Relaxed structures: CaAg5

In CaAg5, every Ca atom was replaced by Sr, Ba or La. Each began in the structure of CaAg5, and the atoms and the lattice relaxed within its symmetry.

CaAg5 (F-43m), relaxed in vdW-DF (SIESTA):
{"group": "F-43m", "cell": {"a": 8.058}, "sites": [["Ag", "4c", 0.25, 0.25, 0.25], ["Ag", "16e", 0.1246, 0.1246, 0.6246], ["Ca", "4a", 0, 0, 0]]}

SrAg5 (F-43m), relaxed in vdW-DF (SIESTA):
{"group": "F-43m", "cell": {"a": 8.196}, "sites": [["Ag", "4c", 0.25, 0.25, 0.25], ["Ag", "16e", 0.1243, 0.1243, 0.6243], ["Sr", "4a", 0, 0, 0]]}

BaAg5 (F-43m), relaxed in HSE06 (our DFT code):
{"group": "F-43m", "cell": {"a": 8.156}, "sites": [["Ag", "4c", 0.25, 0.25, 0.25], ["Ag", "16e", 0.1238, 0.1238, 0.6238], ["Ba", "4a", 0, 0, 0]]}

BaAg5 (F-43m), relaxed in vdW-DF (SIESTA):
{"group": "F-43m", "cell": {"a": 8.362}, "sites": [["Ag", "4c", 0.25, 0.25, 0.25], ["Ag", "16e", 0.1238, 0.1238, 0.6238], ["Ba", "4a", 0, 0, 0]]}

LaAg5 (F-43m), relaxed in vdW-DF (SIESTA):
{"group": "F-43m", "cell": {"a": 8.113}, "sites": [["Ag", "4c", 0.25, 0.25, 0.25], ["Ag", "16e", 0.124, 0.124, 0.624], ["La", "4a", 0, 0, 0]]}

SrAg5 (F-43m), held on the lattice of CaAg5, relaxed in r2SCAN (our DFT code):
{"group": "F-43m", "cell": {"a": 7.816}, "sites": [["Ag", "4c", 0.25, 0.25, 0.25], ["Ag", "16e", 0.1243, 0.1243, 0.6243], ["Sr", "4a", 0, 0, 0]]}

SrAg5 (F-43m), held on the lattice of CaAg5, relaxed in PBEsol (our DFT code):
{"group": "F-43m", "cell": {"a": 7.728}, "sites": [["Ag", "4c", 0.25, 0.25, 0.25], ["Ag", "16e", 0.1243, 0.1243, 0.6243], ["Sr", "4a", 0, 0, 0]]}

SrAg5 (F-43m), held on the lattice of CaAg5, relaxed in HSE06 (our DFT code):
{"group": "F-43m", "cell": {"a": 7.901}, "sites": [["Ag", "4c", 0.25, 0.25, 0.25], ["Ag", "16e", 0.1243, 0.1243, 0.6243], ["Sr", "4a", 0, 0, 0]]}

SrAg5 (F-43m), held on the lattice of CaAg5, relaxed in vdW-DF (SIESTA):
{"group": "F-43m", "cell": {"a": 8.058}, "sites": [["Ag", "4c", 0.25, 0.25, 0.25], ["Ag", "16e", 0.1243, 0.1243, 0.6243], ["Sr", "4a", 0, 0, 0]]}
